Relaxed structures: In4Sb3Se

In In4Sb3Se, one Sb atom in 12 (site 2 of 2) was replaced by Ge, W or Bi. All runs used one cell of 32 atoms, in which the atoms and the lattice relaxed.

In4Sb3Se (I-42m), relaxed in HSE06:
{"group": "I-42m", "cell": {"a": 6.562, "c": 13.015}, "sites": [["In", "8i", 0.2458, 0.2458, 0.6231], ["Sb", "2a", 0, 0, 0], ["Sb", "4d", 0, 0.5, 0.25], ["Se", "2b", 0, 0, 0.5]]}

Ge substituting for Sb (site 2 of 2) in In4Sb3Se (I-42m), 1 in 12, relaxed in r2SCAN:
{"group": "I-4", "cell": {"a": 9.226, "c": 25.841}, "sites": [["Ge", "2c", 0, 0.5, 0.25], ["In", "8g", 0.0031, 0.7495, 0.0639], ["In", "8g", 0.0043, 0.247, 0.8129], ["In", "8g", 0.0047, 0.7508, 0.5646], ["In", "8g", 0.0059, 0.2662, 0.3084], ["Sb", "2a", 0, 0, 0], ["Sb", "2b", 0, 0, 0.5], ["Sb", "2d", 0, 0.5, 0.75], ["Sb", "4e", 0, 0, 0.2522], ["Sb", "4f", 0, 0.5, 0.5006], ["Sb", "8g", 0.2459, 0.7499, 0.3733], ["Se", "8g", 0.2484, 0.7485, 0.1258]]}

Ge substituting for Sb (site 2 of 2) in In4Sb3Se (I-42m), 1 in 12, relaxed in PBEsol:
{"group": "I-4", "cell": {"a": 9.174, "c": 25.662}, "sites": [["Ge", "2c", 0, 0.5, 0.25], ["In", "8g", 0.0028, 0.7497, 0.064], ["In", "8g", 0.0044, 0.7507, 0.5646], ["In", "8g", 0.0052, 0.2468, 0.8129], ["In", "8g", 0.0074, 0.2661, 0.3087], ["Sb", "2a", 0, 0, 0], ["Sb", "2b", 0, 0, 0.5], ["Sb", "2d", 0, 0.5, 0.75], ["Sb", "4e", 0, 0, 0.2525], ["Sb", "4f", 0, 0.5, 0.5005], ["Sb", "8g", 0.2458, 0.7501, 0.3729], ["Se", "8g", 0.2485, 0.7486, 0.1255]]}

Ge substituting for Sb (site 2 of 2) in In4Sb3Se (I-42m), 1 in 12, relaxed in HSE06:
{"group": "I-4", "cell": {"a": 9.221, "c": 25.851}, "sites": [["Ge", "2c", 0, 0.5, 0.25], ["In", "8g", 0.0029, 0.7497, 0.0639], ["In", "8g", 0.0041, 0.2471, 0.8129], ["In", "8g", 0.0045, 0.7506, 0.5644], ["In", "8g", 0.0055, 0.2656, 0.3085], ["Sb", "2a", 0, 0, 0], ["Sb", "2b", 0, 0, 0.5], ["Sb", "2d", 0, 0.5, 0.75], ["Sb", "4e", 0, 0, 0.252], ["Sb", "4f", 0, 0.5, 0.5005], ["Sb", "8g", 0.2462, 0.7501, 0.3734], ["Se", "8g", 0.2486, 0.7488, 0.1257]]}

W substituting for Sb (site 2 of 2) in In4Sb3Se (I-42m), 1 in 12, relaxed in r2SCAN:
{"group": "I-4", "cell": {"a": 9.213, "c": 25.846}, "sites": [["In", "8g", 0.0002, 0.2458, 0.066], ["In", "8g", 0.0025, 0.2558, 0.5617], ["In", "8g", 0.003, 0.2461, 0.8124], ["In", "8g", 0.0227, 0.2672, 0.309], ["Sb", "2a", 0, 0, 0], ["Sb", "2b", 0, 0, 0.5], ["Sb", "2d", 0, 0.5, 0.75], ["Sb", "4e", 0, 0, 0.2528], ["Sb", "4f", 0, 0.5, 0.0044], ["Sb", "8g", 0.2425, 0.7529, 0.3716], ["Se", "8g", 0.2392, 0.2562, 0.8783], ["W", "2c", 0, 0.5, 0.25]]}

W substituting for Sb (site 2 of 2) in In4Sb3Se (I-42m), 1 in 12, relaxed in PBEsol:
{"group": "I-4", "cell": {"a": 9.148, "c": 25.593}, "sites": [["In", "8g", 0.0026, 0.2468, 0.0658], ["In", "8g", 0.0038, 0.2453, 0.8123], ["In", "8g", 0.0108, 0.2543, 0.5628], ["In", "8g", 0.039, 0.2683, 0.3088], ["Sb", "2a", 0, 0, 0], ["Sb", "2b", 0, 0, 0.5], ["Sb", "2d", 0, 0.5, 0.75], ["Sb", "4e", 0, 0, 0.2539], ["Sb", "4f", 0, 0.5, 0.0032], ["Sb", "8g", 0.2358, 0.7478, 0.3681], ["Se", "8g", 0.2359, 0.2577, 0.8798], ["W", "2c", 0, 0.5, 0.25]]}

W substituting for Sb (site 2 of 2) in In4Sb3Se (I-42m), 1 in 12, relaxed in HSE06:
{"group": "I-4", "cell": {"a": 9.217, "c": 25.804}, "sites": [["In", "8g", 0.0008, 0.2454, 0.0661], ["In", "8g", 0.0018, 0.2563, 0.5615], ["In", "8g", 0.0036, 0.2459, 0.8123], ["In", "8g", 0.0205, 0.2671, 0.3091], ["Sb", "2a", 0, 0, 0], ["Sb", "2b", 0, 0, 0.5], ["Sb", "2d", 0, 0.5, 0.75], ["Sb", "4e", 0, 0, 0.2527], ["Sb", "4f", 0, 0.5, 0.0047], ["Sb", "8g", 0.2446, 0.7541, 0.3719], ["Se", "8g", 0.2387, 0.2558, 0.8786], ["W", "2c", 0, 0.5, 0.25]]}

Bi substituting for Sb (site 2 of 2) in In4Sb3Se (I-42m), 1 in 12, relaxed in r2SCAN:
{"group": "I-4", "cell": {"a": 9.311, "c": 26.053}, "sites": [["Bi", "2c", 0, 0.5, 0.25], ["In", "8g", 0.0034, 0.7483, 0.5625], ["In", "8g", 0.0039, 0.7512, 0.0639], ["In", "8g", 0.0044, 0.2501, 0.8133], ["In", "8g", 0.0067, 0.2462, 0.315], ["Sb", "2a", 0, 0, 0], ["Sb", "2b", 0, 0, 0.5], ["Sb", "2d", 0, 0.5, 0.75], ["Sb", "4e", 0, 0, 0.2501], ["Sb", "4f", 0, 0.5, 0.0014], ["Sb", "8g", 0.2486, 0.2508, 0.6249], ["Se", "8g", 0.2472, 0.2521, 0.8761]]}

Bi substituting for Sb (site 2 of 2) in In4Sb3Se (I-42m), 1 in 12, relaxed in PBEsol:
{"group": "I-4", "cell": {"a": 9.254, "c": 25.874}, "sites": [["Bi", "2c", 0, 0.5, 0.25], ["In", "8g", 0.0037, 0.7484, 0.5625], ["In", "8g", 0.0043, 0.7512, 0.0639], ["In", "8g", 0.0049, 0.2502, 0.8133], ["In", "8g", 0.0071, 0.246, 0.3151], ["Sb", "2a", 0, 0, 0], ["Sb", "2b", 0, 0, 0.5], ["Sb", "2d", 0, 0.5, 0.75], ["Sb", "4e", 0, 0, 0.2501], ["Sb", "4f", 0, 0.5, 0.0014], ["Sb", "8g", 0.2487, 0.2507, 0.6249], ["Se", "8g", 0.2473, 0.2521, 0.8761]]}

Bi substituting for Sb (site 2 of 2) in In4Sb3Se (I-42m), 1 in 12, relaxed in HSE06:
{"group": "I-4", "cell": {"a": 9.301, "c": 26.066}, "sites": [["Bi", "2c", 0, 0.5, 0.25], ["In", "8g", 0.0033, 0.7484, 0.5625], ["In", "8g", 0.0037, 0.7512, 0.0638], ["In", "8g", 0.0041, 0.2501, 0.8133], ["In", "8g", 0.006, 0.2463, 0.3149], ["Sb", "2a", 0, 0, 0], ["Sb", "2b", 0, 0, 0.5], ["Sb", "2d", 0, 0.5, 0.75], ["Sb", "4e", 0, 0, 0.2501], ["Sb", "4f", 0, 0.5, 0.0013], ["Sb", "8g", 0.2486, 0.2509, 0.6248], ["Se", "8g", 0.2474, 0.2519, 0.8761]]}
